Crystal record: MnPd3O4 (Pm-3n)

The starting structure is that of CdPd3O4 (Pm-3n), with Cd replaced by Mn.

Method
VASP relaxed the atoms and the lattice in PBE+U, with PBE PAW potentials (O, Mn_pv, Pd), a 520 eV cutoff, Gaussian smearing of 0.05 eV, U = 3.9 eV on Mn d and 4×4×4 k-points along the computed cell's own vectors. r2SCAN was run once at that geometry, with no U, from the same starting spins. The spins are collinear and spin–orbit coupling is left out, so no moment has an orbital part. An atom's moment is the part within a sphere round it, so the atoms' moments needn't add up to the cell's. In a test, such moments on V to Ni lay typically 0.2 to 0.4 μB from measured ordered moments. In a test, a search of spin orders like the one below ended with antiparallel spins for three in four known antiferromagnets, and with parallel ones for seven in eight ferromagnets.

Computing times, on virtual CPUs of a shared Intel Xeon server
Method | k-points | Work | Runs | Total CPU time
PBE+U (VASP) | 4×4×4 | 1 cell of 16 atoms, relaxed | 4 | 25 min
r2SCAN (VASP) | 4×4×4 | 1 cell of 16 atoms, fixed geometry | 1 | 9.2 min
A total includes any relaxation, mostly from another method's geometry, and further runs for band edges, spin states, other properties or references, whose cells and meshes can differ.

A machine-learned potential finds that the relaxed structure, once disturbed, distorts and gains about 28 meV per atom or more. In a metal, r2SCAN tends to overstate moments. The PBE+U formation energy is against the pure elements, each relaxed by the same method but with no U on Mn. It includes the fitted corrections of Wang et al. (2021) that the Materials Project uses: −0.687 eV for each O and −1.668 eV for each Mn. In a test on known compounds, such values lay typically 0.05 eV per atom from measured enthalpies, and over 0.18 in one case of ten. It doesn't show whether the crystal is stable against other compounds.

Structure
The crystal is cubic (Pm-3n). Its 16-atom cell in extended XYZ format, in Å:
16
Lattice="5.7668 0 0 0 5.7668 0 0 0 5.7668" pbc="T T T"
O 4.325 1.442 1.442
O 1.442 1.442 4.325
O 1.442 4.325 1.442
O 4.325 4.325 4.325
O 1.442 4.325 4.325
O 4.325 4.325 1.442
O 1.442 1.442 1.442
O 4.325 1.442 4.325
Mn 2.883 2.883 2.883
Mn 0 0 0
Pd 4.325 0 2.883
Pd 2.883 4.325 0
Pd 0 2.883 4.325
Pd 0 2.883 1.442
Pd 1.442 0 2.883
Pd 2.883 1.442 0

Spin moments in μB, in the same order of atoms:
PBE+U: 0.00 0.00 0.00 0.00 0.00 0.00 0.00 0.00 4.65 −4.65 0.00 0.00 0.00 0.00 0.00 0.00
r2SCAN: 0.00 0.00 0.00 0.00 0.00 0.00 0.00 0.00 4.58 −4.58 0.00 0.00 0.00 0.00 0.00 0.00

Results
Property | Method and value
Net spin moment of the 16-atom cell | PBE+U gives 0.00 μB, r2SCAN gives 0.00 μB
Formation energy | PBE+U gives −1.075 eV/atom
Volume | PBE+U gives 11.99 Å³ per atom

In PBE+U the state given has antiparallel spins that cancel, and no gap or one of under 0.1 eV. Its spins started with sizes of 5 μB on Mn. The crystal was first relaxed from a start with parallel spins, and one other pattern of signs was then tried at that geometry. That lay 10 meV per atom of Mn below the first state, so it was relaxed in its turn and is the one given. The first had parallel spins, with a net moment of 10.04 μB for this cell. An order that wasn't tried may lie lower. The relaxation kept the symmetry of the atoms and their starting spins. Any distortions of under 0.02 Å were then averaged out.